Relaxed structures: Cr3Ge

Biaxial strain was applied to Cr3Ge in the (001) plane. Positive strain is tensile. The atoms and the rest of the lattice relaxed, so that the only stress is the imposed one.

Cr3Ge (Pm-3n), relaxed in SG4 (VASP):
{"group": "Pm-3n", "cell": {"a": 4.532}, "sites": [["Cr", "6c", 0, 0.5, 0.25], ["Ge", "2a", 0, 0, 0]]}

Cr3Ge (Pm-3n), relaxed in MS2 (VASP):
{"group": "Pm-3n", "cell": {"a": 4.525}, "sites": [["Cr", "6c", 0, 0.5, 0.25], ["Ge", "2a", 0, 0, 0]]}

Cr3Ge (Pm-3n), relaxed in LDA (CP2K):
{"group": "Pm-3n", "cell": {"a": 4.475}, "sites": [["Cr", "6c", 0, 0.5, 0.25], ["Ge", "2a", 0, 0, 0]]}

Cr3Ge (Pm-3n), -1% biaxial strain in the (001) plane, relaxed in r2SCAN (our DFT code):
{"group": "P4_2/mmc", "cell": {"a": 4.501, "c": 4.573}, "sites": [["Cr", "2e", 0, 0, 0.25], ["Cr", "4k", 0.2492, 0.5, 0.5], ["Ge", "2c", 0, 0.5, 0]]}

Cr3Ge (Pm-3n), -1% biaxial strain in the (001) plane, relaxed in PBEsol (our DFT code):
{"group": "P4_2/mmc", "cell": {"a": 4.483, "c": 4.556}, "sites": [["Cr", "2e", 0, 0, 0.25], ["Cr", "4k", 0.2493, 0.5, 0.5], ["Ge", "2c", 0, 0.5, 0]]}

Cr3Ge (Pm-3n), -1% biaxial strain in the (001) plane, relaxed in MS2 (VASP):
{"group": "P4_2/mmc", "cell": {"a": 4.479, "c": 4.552}, "sites": [["Cr", "2e", 0, 0, 0.25], ["Cr", "4k", 0.249, 0.5, 0.5], ["Ge", "2c", 0, 0.5, 0]]}

Cr3Ge (Pm-3n), -1% biaxial strain in the (001) plane, relaxed in HSE06 (our DFT code):
{"group": "P4_2/mmc", "cell": {"a": 4.471, "c": 4.541}, "sites": [["Cr", "2e", 0, 0, 0.25], ["Cr", "4k", 0.2491, 0.5, 0.5], ["Ge", "2c", 0, 0.5, 0]]}

Cr3Ge (Pm-3n), -2% biaxial strain in the (001) plane, relaxed in r2SCAN (our DFT code):
{"group": "P4_2/mmc", "cell": {"a": 4.456, "c": 4.601}, "sites": [["Cr", "2e", 0, 0, 0.25], ["Cr", "4k", 0.2485, 0.5, 0.5], ["Ge", "2c", 0, 0.5, 0]]}

Cr3Ge (Pm-3n), -2% biaxial strain in the (001) plane, relaxed in PBEsol (our DFT code):
{"group": "P4_2/mmc", "cell": {"a": 4.438, "c": 4.585}, "sites": [["Cr", "2e", 0, 0, 0.25], ["Cr", "4k", 0.2487, 0.5, 0.5], ["Ge", "2c", 0, 0.5, 0]]}

Cr3Ge (Pm-3n), -2% biaxial strain in the (001) plane, relaxed in MS2 (VASP):
{"group": "P4_2/mmc", "cell": {"a": 4.434, "c": 4.581}, "sites": [["Cr", "2e", 0, 0, 0.25], ["Cr", "4k", 0.2481, 0.5, 0.5], ["Ge", "2c", 0, 0.5, 0]]}

Cr3Ge (Pm-3n), -2% biaxial strain in the (001) plane, relaxed in HSE06 (our DFT code):
{"group": "P4_2/mmc", "cell": {"a": 4.426, "c": 4.569}, "sites": [["Cr", "2e", 0, 0, 0.25], ["Cr", "4k", 0.2482, 0.5, 0.5], ["Ge", "2c", 0, 0.5, 0]]}

Cr3Ge (Pm-3n), -3% biaxial strain in the (001) plane, relaxed in r2SCAN (our DFT code):
{"group": "P4_2/mmc", "cell": {"a": 4.41, "c": 4.631}, "sites": [["Cr", "2e", 0, 0, 0.25], ["Cr", "4k", 0.2479, 0.5, 0.5], ["Ge", "2c", 0, 0.5, 0]]}

Cr3Ge (Pm-3n), -3% biaxial strain in the (001) plane, relaxed in PBEsol (our DFT code):
{"group": "P4_2/mmc", "cell": {"a": 4.392, "c": 4.615}, "sites": [["Cr", "2e", 0, 0, 0.25], ["Cr", "4k", 0.248, 0.5, 0.5], ["Ge", "2c", 0, 0.5, 0]]}

Cr3Ge (Pm-3n), -3% biaxial strain in the (001) plane, relaxed in SG4 (VASP):
{"group": "P4_2/mmc", "cell": {"a": 4.396, "c": 4.618}, "sites": [["Cr", "2e", 0, 0, 0.25], ["Cr", "4k", 0.2482, 0.5, 0.5], ["Ge", "2c", 0, 0.5, 0]]}

Cr3Ge (Pm-3n), -3% biaxial strain in the (001) plane, relaxed in MS2 (VASP):
{"group": "P4_2/mmc", "cell": {"a": 4.389, "c": 4.612}, "sites": [["Cr", "2e", 0, 0, 0.25], ["Cr", "4k", 0.2471, 0.5, 0.5], ["Ge", "2c", 0, 0.5, 0]]}

Cr3Ge (Pm-3n), -3% biaxial strain in the (001) plane, relaxed in HSE06 (our DFT code):
{"group": "P4_2/mmc", "cell": {"a": 4.381, "c": 4.599}, "sites": [["Cr", "2e", 0, 0, 0.25], ["Cr", "4k", 0.2474, 0.5, 0.5], ["Ge", "2c", 0, 0.5, 0]]}

Cr3Ge (Pm-3n), -3% biaxial strain in the (001) plane, relaxed in LDA (CP2K):
{"group": "P4_2/mmc", "cell": {"a": 4.34, "c": 4.563}, "sites": [["Cr", "2e", 0, 0, 0.25], ["Cr", "4k", 0.2483, 0.5, 0.5], ["Ge", "2c", 0, 0.5, 0]]}

Cr3Ge (Pm-3n), -3% biaxial strain in the (001) plane, other dimensions held, relaxed in r2SCAN (our DFT code):
{"group": "P4_2/mmc", "cell": {"a": 4.41, "c": 4.547}, "sites": [["Cr", "2e", 0, 0, 0.25], ["Cr", "4k", 0.2487, 0.5, 0.5], ["Ge", "2c", 0, 0.5, 0]]}

Cr3Ge (Pm-3n), -3% biaxial strain in the (001) plane, other dimensions held, relaxed in PBEsol (our DFT code):
{"group": "P4_2/mmc", "cell": {"a": 4.392, "c": 4.528}, "sites": [["Cr", "2e", 0, 0, 0.25], ["Cr", "4k", 0.2488, 0.5, 0.5], ["Ge", "2c", 0, 0.5, 0]]}

Cr3Ge (Pm-3n), -3% biaxial strain in the (001) plane, other dimensions held, relaxed in MS2 (VASP):
{"group": "P4_2/mmc", "cell": {"a": 4.389, "c": 4.525}, "sites": [["Cr", "2e", 0, 0, 0.25], ["Cr", "4k", 0.2483, 0.5, 0.5], ["Ge", "2c", 0, 0.5, 0]]}

Cr3Ge (Pm-3n), -3% biaxial strain in the (001) plane, other dimensions held, relaxed in HSE06 (our DFT code):
{"group": "P4_2/mmc", "cell": {"a": 4.381, "c": 4.516}, "sites": [["Cr", "2e", 0, 0, 0.25], ["Cr", "4k", 0.2483, 0.5, 0.5], ["Ge", "2c", 0, 0.5, 0]]}
